Relaxed structures: GaNbC2

Biaxial strain was applied to GaNbC2 in the (11-20) plane. Positive strain is tensile. Indices refer to the conventional cell of the ordered crystal (P63mc). The atoms and the rest of the lattice relaxed, so that the only stress is the imposed one.

GaNbC2 (P63mc), -1.5% biaxial strain in the (11-20) plane, relaxed in PBEsol (GPAW):
{"group": "Cmc2_1", "cell": {"a": 3.507, "b": 5.893, "c": 10.126}, "sites": [["C", "4a", 0, 0.0002, 0.996], ["C", "4a", 0, 0.3386, 0.2396], ["Ga", "4a", 0, 0.3372, 0.4479], ["Nb", "4a", 0, 0.0011, 0.1924]]}

GaNbC2 (P63mc), +1.5% biaxial strain in the (11-20) plane, relaxed in PBEsol (GPAW):
{"group": "Cmc2_1", "cell": {"a": 3.408, "b": 6.072, "c": 10.434}, "sites": [["C", "4a", 0, 0.0004, 0.9989], ["C", "4a", 0, 0.3292, 0.7413], ["Ga", "4a", 0, 0.3303, 0.9463], ["Nb", "4a", 0, 0.0008, 0.1895]]}

GaNbC2 (P63mc), +3% biaxial strain in the (11-20) plane, relaxed in PBEsol (GPAW):
{"group": "Cmc2_1", "cell": {"a": 3.368, "b": 6.162, "c": 10.588}, "sites": [["C", "4a", 0, 0.001, 0.0002], ["C", "4a", 0, 0.3258, 0.7417], ["Ga", "4a", 0, 0.3279, 0.9457], ["Nb", "4a", 0, 0.0014, 0.1883]]}

GaNbC2 (P63mc), +3% biaxial strain in the (11-20) plane, other dimensions held, relaxed in PBEsol (GPAW):
{"group": "Cmc2_1", "cell": {"a": 3.454, "b": 6.162, "c": 10.588}, "sites": [["C", "4a", 0, 0.0005, 0.0004], ["C", "4a", 0, 0.3292, 0.7405], ["Ga", "4a", 0, 0.3306, 0.946], ["Nb", "4a", 0, 0.0009, 0.189]]}
